CuSbS2 (C2/c)

CuSbS2 was built from AgSbS2 (Cc) by replacing Ag by Cu.

VASP relaxed the cell in PBE, with PBE PAW potentials (S, Cu, Sb), a 500 eV cutoff, Gaussian smearing of 0.02 eV. That geometry also served for the hybrid HSE06 (VASP). A copy was also relaxed with the machine-learned potential PET-OMAD-S.

Computing times, on virtual CPUs of a shared server
Method | k-points | Work | Runs | Total CPU time
PBE (VASP) | 6×6×2 | 4 cells of 16 atoms, relaxed | 48 | 11 h
r2SCAN (VASP) | 6×6×2 | 4 cells of 16 atoms, fixed geometry | 19 | 9.9 h
HSE06 (VASP) | 3×3×1 | 4 cells of 16 atoms, fixed geometry | 4 | 1.9 h
This crystal was computed as one of a series. A total includes any relaxation, mostly from another method's geometry, and further runs for band edges, spin states, other properties or references, whose cells and meshes can differ.

The HSE06 k-mesh misses a band edge, which was reached by a step of 0.17 eV along the PBE bands. The formation energy's elemental references include the S8 molecule.

Property | Method and value
Band gap (eV) | PBE gives 1.03, HSE06 gives 1.83
Formation energy (eV/atom) | PBE gives −0.221, PET-OMAD-S gives −0.252
Volume per atom (Å³) | PBE gives 21.87, PET-OMAD-S gives 19.93
Bulk modulus (GPa) | PET-OMAD-S gives 43

In PBE the gap is indirect; the valence edge is mainly Cu d and S p; the conduction edge is mainly Sb p, S p and Cu d.

A sample of this composition has been made, with a cell that fits Pnma (Esperto et al., 2022).

At 0 K, PET-OMAD-S finds it unstable, with imaginary vibration at the zone centre (down to 51i cm⁻¹).

data_CuSbS2
_symmetry_space_group_name_H-M 'C2/c'
_symmetry_Int_Tables_number 15
_cell_length_a 11.878
_cell_length_b 4.775
_cell_length_c 12.626
_cell_angle_alpha 90
_cell_angle_beta 102.2
_cell_angle_gamma 90
loop_
_atom_site_label
_atom_site_fract_x
_atom_site_fract_y
_atom_site_fract_z
S1 0.1313 0.2084 0.1958
S2 0.4024 0.2314 0.0907
Cu1 0 0.5122 0.25
Cu2 0 0 0
Sb1 0.2527 0.0608 0.3821